Relaxed structures from a DFT study of interstitial Cl in AlSb (F-43m)

They can include metastable forms and reference structures, such as a clean host or a free molecule. Learned potentials proposed many of the starting structures, and made any amorphous part.

A periodic cell (Al27ClSb27, net moment 1 μB), relaxed in HSE06:
55
Lattice="9.2372 0 -9.2372 0 9.2372 -9.2372 9.2372 9.2372 0" pbc="T T T"
Al 15.318 15.32 -18.462
Al 18.322 18.347 -18.379
Sb 13.822 13.831 -16.878
Sb 16.797 16.788 -16.899
Sb 10.015 10.189 -16.131
Al 15.371 12.272 -15.367
Al 18.431 15.354 -15.352
Al 15.37 18.452 -15.389
Al 12.265 9.107 -15.254
Sb 7.74 10.778 -13.922
Sb 13.812 10.751 -13.827
Sb 16.897 13.81 -13.812
Sb 10.783 13.932 -13.792
Sb 13.838 16.944 -13.829
Sb 10.751 7.564 -13.739
Al 12.308 6.095 -12.253
Al 9.229 9.223 -12.322
Al 15.371 9.234 -12.273
Al 12.294 12.315 -12.299
Al 18.453 12.276 -12.28
Al 15.377 15.39 -12.295
Sb 4.882 10.847 -11.034
Sb 10.731 4.61 -10.75
Sb 7.683 7.712 -10.773
Sb 10.752 10.776 -10.772
Sb 7.723 13.906 -10.771
Sb 13.827 13.865 -10.758
Sb 13.828 7.679 -10.746
Sb 16.92 10.754 -10.711
Sb 10.779 17.017 -10.723
Al 6.158 9.296 -9.267
Al 6.135 3.086 -9.22
Al 3.061 6.182 -9.22
Al 9.229 6.201 -9.225
Al 12.302 9.249 -9.226
Al 9.236 12.335 -9.235
Cl 2.619 10.662 -8.88
Sb 7.634 4.708 -7.721
Sb 10.763 7.725 -7.678
Sb 4.587 7.78 -7.722
Sb 7.698 10.796 -7.695
Sb 13.844 10.782 -7.679
Sb 10.763 13.874 -7.683
Al 3.077 3.1 -6.153
Al 6.119 6.257 -6.182
Al 9.2 3.292 -6.14
Al 12.296 6.188 -6.14
Al 9.226 9.264 -6.136
Sb 4.616 4.679 -4.653
Sb 7.683 7.732 -4.598
Sb 10.781 10.8 -4.606
Al 6.319 3.215 -3.251
Al 3.101 0.056 -3.056
Al 9.254 6.249 -3.029
Al 3.432 3.293 -0.357

A periodic cell (Al27ClSb27, charge -1), relaxed in HSE06:
55
Lattice="9.2372 0 -9.2372 0 9.2372 -9.2372 9.2372 9.2372 0" pbc="T T T"
Sb 13.861 13.855 -17.049
Sb 10.78 10.779 -16.932
Sb 16.931 16.932 -16.932
Al 15.359 12.361 -15.356
Al 12.391 15.334 -15.322
Sb 13.858 10.677 -13.854
Sb 10.662 13.856 -13.852
Cl 13.853 13.862 -13.855
Sb 17.05 13.856 -13.861
Sb 13.855 17.073 -13.858
Sb 10.771 7.708 -13.846
Sb 7.711 10.771 -13.843
Al 12.361 12.367 -12.358
Al 15.318 15.331 -12.392
Al 12.316 6.159 -12.314
Al 9.231 9.225 -12.275
Al 6.162 12.313 -12.313
Sb 10.771 4.629 -10.769
Sb 7.654 7.652 -10.821
Sb 13.848 7.707 -10.769
Sb 4.633 10.772 -10.765
Sb 10.796 10.791 -10.798
Sb 16.932 10.78 -10.779
Sb 7.71 13.843 -10.764
Sb 10.781 16.931 -10.782
Sb 13.852 13.856 -10.658
Al 6.166 3.069 -9.204
Al 3.07 6.165 -9.198
Al 9.237 6.201 -9.24
Al 6.2 9.224 -9.244
Al 12.275 9.225 -9.233
Al 9.238 12.27 -9.238
Al 9.239 18.469 -9.238
Sb 7.706 4.631 -7.706
Sb 4.628 7.709 -7.703
Sb 10.816 7.655 -7.66
Sb 7.681 10.788 -7.679
Sb 13.84 10.771 -7.712
Sb 10.764 13.844 -7.711
Al 6.169 0.045 -6.171
Al 9.206 3.07 -6.166
Al 0.038 6.164 -6.167
Al 6.16 6.158 -6.16
Al 3.074 9.21 -6.162
Al 9.244 9.223 -6.198
Al 12.314 12.315 -6.162
Sb 4.619 4.618 -4.618
Sb 7.703 7.708 -4.628
Sb 10.765 10.772 -4.634
Al 3.068 0.045 -3.069
Al 0.033 3.069 -3.072
Al 9.199 6.163 -3.07
Al 6.165 9.207 -3.073
Al 3.073 3.069 -0.03
Al 6.168 6.161 -0.037

A periodic cell (Al27ClSb27, charge +1), relaxed in DD-RSH-CAM:
55
Lattice="9.2372 0 -9.2372 0 9.2372 -9.2372 9.2372 9.2372 0" pbc="T T T"
Sb 13.84 13.825 -16.895
Sb 16.812 16.771 -16.91
Sb 10.114 10.504 -16.272
Al 18.425 15.325 -15.355
Al 12.207 9.168 -15.172
Sb 7.855 10.626 -14.013
Sb 13.804 10.787 -13.8
Sb 16.887 13.801 -13.812
Sb 13.829 16.923 -13.824
Sb 10.746 7.529 -13.739
Sb 10.812 13.985 -13.723
Al 9.269 9.159 -12.256
Al 15.359 9.233 -12.278
Al 15.374 15.379 -12.294
Al 12.298 12.326 -12.25
Sb 4.918 10.794 -11.081
Sb 10.737 4.588 -10.766
Sb 13.832 7.665 -10.76
Sb 10.763 10.762 -10.754
Sb 7.737 13.863 -10.798
Sb 7.666 7.682 -10.747
Sb 16.883 10.788 -10.726
Sb 13.812 13.905 -10.727
Sb 10.758 17.058 -10.664
Al 6.101 15.303 -9.264
Al 3.031 6.197 -9.184
Al 9.248 6.183 -9.222
Al 12.305 9.216 -9.227
Al 6.146 9.275 -9.24
Al 9.234 12.312 -9.228
Al 15.338 12.328 -9.215
Al 18.258 9.169 -9.129
Cl 2.719 10.628 -8.89
Sb 7.572 4.754 -7.734
Sb 10.756 7.717 -7.673
Sb 4.507 7.83 -7.68
Sb 7.692 10.783 -7.693
Sb 13.831 10.765 -7.688
Sb 10.754 13.852 -7.677
Al 12.3 6.181 -6.162
Al 6.069 6.296 -6.168
Al 15.334 9.165 -6.192
Al 12.306 12.313 -6.155
Al 9.152 3.478 -6.072
Al 9.212 9.25 -6.135
Al 6.133 12.264 -6.136
Sb 4.647 4.625 -4.665
Sb 7.673 7.731 -4.59
Sb 10.772 10.781 -4.616
Al 6.405 3.149 -3.325
Al 3.076 0.033 -3.066
Al 9.215 12.265 -3.06
Al 3.106 6.062 -3.031
Al 9.243 6.29 -2.985
Al 3.48 3.301 -0.403

A periodic cell (Al27ClSb27, net moment 1 μB), relaxed in DD-RSH-CAM:
55
Lattice="9.2372 0 -9.2372 0 9.2372 -9.2372 9.2372 9.2372 0" pbc="T T T"
Al 15.315 15.317 -18.461
Al 18.322 18.347 -18.379
Sb 13.819 13.827 -16.875
Sb 16.796 16.787 -16.9
Sb 10.017 10.192 -16.132
Al 15.372 12.271 -15.367
Al 18.431 15.355 -15.352
Al 15.37 18.451 -15.389
Al 12.267 9.107 -15.255
Sb 7.746 10.776 -13.929
Sb 13.812 10.751 -13.828
Sb 16.898 13.811 -13.812
Sb 10.784 13.933 -13.789
Sb 13.838 16.945 -13.828
Sb 10.752 7.564 -13.739
Al 12.307 6.093 -12.25
Al 9.23 9.222 -12.322
Al 15.371 9.235 -12.274
Al 12.294 12.314 -12.299
Al 18.453 12.275 -12.281
Al 15.377 15.39 -12.295
Sb 4.882 10.847 -11.034
Sb 7.683 7.713 -10.773
Sb 10.752 10.775 -10.772
Sb 7.723 13.907 -10.77
Sb 13.827 13.865 -10.758
Sb 10.728 4.607 -10.747
Sb 13.828 7.68 -10.746
Sb 16.921 10.754 -10.711
Sb 10.781 17.019 -10.722
Al 6.159 9.296 -9.266
Al 6.134 3.085 -9.221
Al 3.061 6.182 -9.22
Al 9.229 6.202 -9.224
Al 12.303 9.25 -9.226
Al 9.237 12.335 -9.235
Cl 2.618 10.659 -8.878
Sb 7.631 4.71 -7.723
Sb 10.763 7.726 -7.678
Sb 4.586 7.782 -7.724
Sb 7.699 10.797 -7.695
Sb 13.844 10.782 -7.679
Sb 10.763 13.875 -7.682
Al 3.077 3.1 -6.153
Al 6.118 6.259 -6.183
Al 9.204 3.299 -6.145
Al 12.296 6.189 -6.14
Al 9.226 9.263 -6.135
Sb 4.616 4.68 -4.653
Sb 7.682 7.731 -4.598
Sb 10.781 10.8 -4.607
Al 6.322 3.216 -3.254
Al 3.1 0.056 -3.056
Al 9.255 6.251 -3.028
Al 3.427 3.289 -0.352

A periodic cell (Al27ClSb27, charge -1), relaxed in DD-RSH-CAM:
55
Lattice="9.2372 0 -9.2372 0 9.2372 -9.2372 9.2372 9.2372 0" pbc="T T T"
Sb 13.861 13.855 -17.049
Sb 10.78 10.779 -16.932
Sb 16.931 16.932 -16.932
Al 15.359 12.361 -15.356
Al 12.391 15.334 -15.322
Sb 13.858 10.677 -13.854
Sb 10.662 13.856 -13.852
Cl 13.853 13.862 -13.855
Sb 17.05 13.856 -13.861
Sb 13.855 17.073 -13.858
Sb 10.771 7.708 -13.846
Sb 7.711 10.771 -13.843
Al 12.361 12.367 -12.358
Al 15.318 15.331 -12.392
Al 12.316 6.159 -12.314
Al 9.231 9.225 -12.275
Al 6.162 12.313 -12.313
Sb 10.771 4.629 -10.769
Sb 7.654 7.652 -10.821
Sb 13.848 7.707 -10.769
Sb 4.633 10.772 -10.765
Sb 10.796 10.791 -10.798
Sb 16.932 10.78 -10.779
Sb 7.71 13.843 -10.764
Sb 10.781 16.931 -10.782
Sb 13.852 13.856 -10.658
Al 6.166 3.069 -9.204
Al 3.07 6.165 -9.198
Al 9.237 6.201 -9.24
Al 6.2 9.224 -9.244
Al 12.275 9.225 -9.233
Al 9.238 12.27 -9.238
Al 9.239 18.469 -9.238
Sb 7.706 4.631 -7.706
Sb 4.628 7.709 -7.703
Sb 10.816 7.655 -7.66
Sb 7.681 10.788 -7.679
Sb 13.84 10.771 -7.712
Sb 10.764 13.844 -7.711
Al 6.169 0.045 -6.171
Al 9.206 3.07 -6.166
Al 0.038 6.164 -6.167
Al 6.16 6.158 -6.16
Al 3.074 9.21 -6.162
Al 9.244 9.223 -6.198
Al 12.314 12.315 -6.162
Sb 4.619 4.618 -4.618
Sb 7.703 7.708 -4.628
Sb 10.765 10.772 -4.634
Al 3.068 0.045 -3.069
Al 0.033 3.069 -3.072
Al 9.199 6.163 -3.07
Al 6.165 9.207 -3.073
Al 3.073 3.069 -0.03
Al 6.168 6.161 -0.037
